Crystal record: LaPO4 (Cmcm)

This crystal was derived from LaTaO4 (Cmc21) by replacing Ta by P.

Structure relaxed by PBE in the program VASP. Relaxed separately: the machine-learned potential SevenNet-l3i5.

Computing times, on virtual CPUs of a shared server
Method | k-points | One run
PBE (VASP) | 6×5×6 | 4.4 min on 1 CPU
SevenNet-l3i5 | n/a | 1.1 s on 1 CPU
One run is the wall time to compute the 12-atom cell from scratch, at fixed geometry with those k-points, plus any analysis of its bands, orbitals and charges, which differs between methods.

A machine-learned potential finds that this structure, once disturbed, distorts and gains at least 270 meV per atom. The formation energy's elemental references include orthorhombic P. In PBE, the valence edge lies off the points of symmetry and was only roughly located, which at times puts the hole mass 10% or more off.

The crystal is orthorhombic (Cmcm). Its primitive cell in fractional coordinates:
a, b, c = 3.924, 5.598, 6.875 Å; α, β, γ = 90°, 73.42°, 90°
O 0.0896 0.3222 0.8207
O 0.9104 0.8222 0.1793
O 0.5096 0.8222 0.9808
O 0.4904 0.3222 0.0192
O 0.3273 0.592 0.3454
O 0.6727 0.092 0.6546
O 0.3273 0.0525 0.3454
O 0.6727 0.5525 0.6546
La 0.1208 0.8222 0.7583
La 0.8792 0.3222 0.2417
P 0.3923 0.8222 0.2153
P 0.6077 0.3222 0.7847

P has 5 O at 1.55 to 1.98 Å.

At 0 K, SevenNet-l3i5 finds it unstable, with imaginary vibration at the zone centre (down to 592i cm⁻¹).

Property | PBE | SevenNet-l3i5
Band gap (eV) | 3.87 | n/a
Formation energy (eV/atom) | −2.688 | −2.681
Volume per atom (Å³) | 12.06 | 11.95
Harmonic-mean hole mass (m_e) | 1.93 | n/a

In PBE the gap is nearly direct; the valence edge is mainly O p; the conduction edge is mainly La f.

A sample of this composition has been made, with a cell that fits P21/c (quoted by Shelyug et al., 2018).